Computed properties of ZnB2O4 (C2/c)

ZnB2O4 was derived from NiB2O4 (C2/c) by replacing Ni by Co, then replacing Co by Zn.

Method
HSE06: hybrid DFT (our DFT code), gave the structure
r2SCAN: meta-GGA DFT (our DFT code), relaxed for itself
PBEsol+SOC: plane-wave DFT (VASP), at the HSE06 geometry

Computing times, on virtual CPUs of a shared AMD EPYC server
Method | k-points | One run
HSE06 (our DFT code) | 3×3×4 | 50 s on 1 CPU
r2SCAN (our DFT code) | 5×5×6 | 44 s on 1 CPU
PBEsol+SOC (VASP) | 5×5×6 | not given
SCAN (VASP) | 5×5×6 | not given
MS-B86bl (VASP) | 5×5×6 | not given
HISS (our DFT code) | 3×3×4 | 58 s on 1 CPU
HSE06+BSE (VASP) | 5×5×5 | not given
One run is the wall time to compute the 14-atom cell from scratch, at fixed geometry with those k-points, plus any analysis of its bands, orbitals and charges, which differs between methods. Semilocal runs correct the energies, forces and stresses of HSE06 (our DFT code) and HISS (our DFT code) for a coarse k-mesh, and a single run's time leaves them out. The time of a method with +BSE in its name includes its semilocal bands and screening, but not the run whose gap it borrows.

The HSE06 k-mesh is coarse, which can put its gap about 0.05 eV off.

Structure
data_ZnB2O4
_symmetry_space_group_name_H-M 'C2/c'
_symmetry_Int_Tables_number 15
_cell_length_a 9.249
_cell_length_b 5.912
_cell_length_c 4.362
_cell_angle_alpha 90
_cell_angle_beta 104.33
_cell_angle_gamma 90
loop_
_atom_site_label
_atom_site_fract_x
_atom_site_fract_y
_atom_site_fract_z
B1 0.3055 0.1099 0.113
O1 0.1477 0.5793 0.0497
O2 0.3566 0.3343 0.0136
Zn1 0 0.2087 0.25

Zn has 4 O at 1.98 to 2.06 Å; B has 4 O at 1.44 to 1.51 Å.

Properties
Band gap (eV): HSE06 gives 6.50, r2SCAN gives 5.19, PBEsol+SOC gives 4.40
Formation energy (eV/atom): HSE06 gives −2.219, r2SCAN gives −2.291
Volume per atom (Å³): HSE06 gives 8.25, r2SCAN gives 8.01
Harmonic-mean electron mass (m_e): r2SCAN gives 0.544, PBEsol+SOC gives 0.554
Harmonic-mean hole mass (m_e): r2SCAN gives 1.59, PBEsol+SOC gives 1.94

In HSE06 the gap is indirect. PBEsol+U in the program VASP disagrees on the harmonic-mean hole mass, giving 2.59 m_e. Excitons were added by the Bethe-Salpeter equation (HSE06+BSE, in VASP), on r2SCAN bands moved rigidly to the gap of HSE06. In tests, such excitons' binding energies lay 10 to 90% above those of published calculations. The ions are held still. In a polar crystal their screening weakens the real binding, at times severalfold if it is well under 1 eV. The equation's k-mesh and limited bands can put its refractive index 5% off, or 10% near the absorption edge. HSE06's gap is often 1 to 3 eV too narrow in a wide-gap crystal, and about 1 eV in a thin film, which puts the excitons too low by as much, and an index up to 15% too high. In HSE06+BSE, the lowest direct exciton's binding energy is 1.13 eV and the mean refractive index at 589 nm is 1.79. The binding energy counts from the smallest direct gap, and that exciton is dark or weak.

Stability
At 0 K, HSE06 finds no imaginary vibration at the zone centre.